Relaxed structures: Hf3Pd2In3

In Hf3Pd2In3, every In atom was replaced by Al, Sn or Pb. Each began in the structure of Hf3Pd2In3, and the atoms and the lattice relaxed within its symmetry.

Hf3Pd2In3 (P-62m), relaxed in r2SCAN:
{"group": "P-62m", "cell": {"a": 7.457, "c": 3.323}, "sites": [["Hf", "3f", 0, 0.4128, 0], ["In", "3g", 0, 0.7652, 0.5], ["Pd", "2d", "1/3", "2/3", 0.5]]}

Hf3Pd2In3 (P-62m), relaxed in PBEsol:
{"group": "P-62m", "cell": {"a": 7.446, "c": 3.259}, "sites": [["Hf", "3f", 0, 0.4106, 0], ["In", "3g", 0, 0.7648, 0.5], ["Pd", "2d", "1/3", "2/3", 0.5]]}

Hf3Pd2In3 (P-62m), relaxed in r2SCAN+SOC:
{"group": "P-62m", "cell": {"a": 7.447, "c": 3.326}, "sites": [["Hf", "3f", 0, 0.413, 0], ["In", "3g", 0, 0.7653, 0.5], ["Pd", "2d", "1/3", "2/3", 0.5]]}

Hf3Pd2In3 (P-62m), relaxed in HSE03:
{"group": "P-62m", "cell": {"a": 7.44, "c": 3.366}, "sites": [["Hf", "3f", 0, 0.4144, 0], ["In", "3g", 0, 0.7652, 0.5], ["Pd", "2d", "1/3", "2/3", 0.5]]}

Hf3Pd2In3 (P-62m), relaxed in HSE06:
{"group": "P-62m", "cell": {"a": 7.428, "c": 3.37}, "sites": [["Hf", "3f", 0, 0.4149, 0], ["In", "3g", 0, 0.7653, 0.5], ["Pd", "2d", "1/3", "2/3", 0.5]]}

Hf3Pd2Al3 (P-62m), unstable to distortion according to a learned potential, relaxed in PBEsol:
{"group": "P-62m", "cell": {"a": 7.14, "c": 3.25}, "sites": [["Al", "3g", 0, 0.769, 0.5], ["Hf", "3f", 0, 0.401, 0], ["Pd", "2d", "1/3", "2/3", 0.5]]}

Hf3Pd2Al3 (P-62m), unstable to distortion according to a learned potential, relaxed in r2SCAN+SOC:
{"group": "P-62m", "cell": {"a": 7.121, "c": 3.32}, "sites": [["Al", "3g", 0, 0.7695, 0.5], ["Hf", "3f", 0, 0.4045, 0], ["Pd", "2d", "1/3", "2/3", 0.5]]}

Hf3Pd2Al3 (P-62m), unstable to distortion according to a learned potential, relaxed in HSE03:
{"group": "P-62m", "cell": {"a": 7.16, "c": 3.307}, "sites": [["Al", "3g", 0, 0.7698, 0.5], ["Hf", "3f", 0, 0.4033, 0], ["Pd", "2d", "1/3", "2/3", 0.5]]}

Hf3Pd2Al3 (P-62m), unstable to distortion according to a learned potential, relaxed in HSE06:
{"group": "P-62m", "cell": {"a": 7.157, "c": 3.306}, "sites": [["Al", "3g", 0, 0.7699, 0.5], ["Hf", "3f", 0, 0.4036, 0], ["Pd", "2d", "1/3", "2/3", 0.5]]}

Hf3Pd2Sn3 (P-62m), unstable to distortion according to a learned potential, relaxed in PBEsol:
{"group": "P-62m", "cell": {"a": 7.584, "c": 3.174}, "sites": [["Hf", "3f", 0, 0.3821, 0], ["Pd", "2d", "1/3", "2/3", 0.5], ["Sn", "3g", 0, 0.7407, 0.5]]}

Hf3Pd2Sn3 (P-62m), unstable to distortion according to a learned potential, relaxed in r2SCAN+SOC:
{"group": "P-62m", "cell": {"a": 7.637, "c": 3.202}, "sites": [["Hf", "3f", 0, 0.3772, 0], ["Pd", "2d", "1/3", "2/3", 0.5], ["Sn", "3g", 0, 0.7345, 0.5]]}

Hf3Pd2Sn3 (P-62m), unstable to distortion according to a learned potential, relaxed in HSE03:
{"group": "P-62m", "cell": {"a": 7.6, "c": 3.257}, "sites": [["Hf", "3f", 0, 0.3742, 0], ["Pd", "2d", "1/3", "2/3", 0.5], ["Sn", "3g", 0, 0.7318, 0.5]]}

Hf3Pd2Sn3 (P-62m), unstable to distortion according to a learned potential, relaxed in HSE06:
{"group": "P-62m", "cell": {"a": 7.598, "c": 3.258}, "sites": [["Hf", "3f", 0, 0.3713, 0], ["Pd", "2d", "1/3", "2/3", 0.5], ["Sn", "3g", 0, 0.7288, 0.5]]}

Hf3Pd2Pb3 (P-62m), relaxed in PBEsol:
{"group": "P-62m", "cell": {"a": 7.756, "c": 3.184}, "sites": [["Hf", "3f", 0, 0.3892, 0], ["Pb", "3g", 0, 0.7448, 0.5], ["Pd", "2d", "1/3", "2/3", 0.5]]}

Hf3Pd2Pb3 (P-62m), relaxed in r2SCAN+SOC:
{"group": "P-62m", "cell": {"a": 7.826, "c": 3.181}, "sites": [["Hf", "3f", 0, 0.3844, 0], ["Pb", "3g", 0, 0.7411, 0.5], ["Pd", "2d", "1/3", "2/3", 0.5]]}

Hf3Pd2Pb3 (P-62m), relaxed in HSE03:
{"group": "P-62m", "cell": {"a": 7.772, "c": 3.252}, "sites": [["Hf", "3f", 0, 0.3871, 0], ["Pb", "3g", 0, 0.7422, 0.5], ["Pd", "2d", "1/3", "2/3", 0.5]]}

Hf3Pd2Pb3 (P-62m), relaxed in HSE06:
{"group": "P-62m", "cell": {"a": 7.761, "c": 3.25}, "sites": [["Hf", "3f", 0, 0.3861, 0], ["Pb", "3g", 0, 0.7414, 0.5], ["Pd", "2d", "1/3", "2/3", 0.5]]}

Hf3Pd2Al3 (P-62m), held on the lattice of Hf3Pd2In3, relaxed in r2SCAN:
{"group": "P-62m", "cell": {"a": 7.457, "c": 3.322}, "sites": [["Al", "3g", 0, 0.7667, 0.5], ["Hf", "3f", 0, 0.4049, 0], ["Pd", "2d", "1/3", "2/3", 0.5]]}

Hf3Pd2Al3 (P-62m), held on the lattice of Hf3Pd2In3, relaxed in PBEsol:
{"group": "P-62m", "cell": {"a": 7.447, "c": 3.259}, "sites": [["Al", "3g", 0, 0.7662, 0.5], ["Hf", "3f", 0, 0.4018, 0], ["Pd", "2d", "1/3", "2/3", 0.5]]}

Hf3Pd2Al3 (P-62m), held on the lattice of Hf3Pd2In3, relaxed in r2SCAN+SOC:
{"group": "P-62m", "cell": {"a": 7.448, "c": 3.325}, "sites": [["Al", "3g", 0, 0.7667, 0.5], ["Hf", "3f", 0, 0.4052, 0], ["Pd", "2d", "1/3", "2/3", 0.5]]}

Hf3Pd2Al3 (P-62m), held on the lattice of Hf3Pd2In3, relaxed in HSE03:
{"group": "P-62m", "cell": {"a": 7.441, "c": 3.366}, "sites": [["Al", "3g", 0, 0.7669, 0.5], ["Hf", "3f", 0, 0.4057, 0], ["Pd", "2d", "1/3", "2/3", 0.5]]}

Hf3Pd2Al3 (P-62m), held on the lattice of Hf3Pd2In3, relaxed in HSE06:
{"group": "P-62m", "cell": {"a": 7.428, "c": 3.37}, "sites": [["Al", "3g", 0, 0.7671, 0.5], ["Hf", "3f", 0, 0.4062, 0], ["Pd", "2d", "1/3", "2/3", 0.5]]}
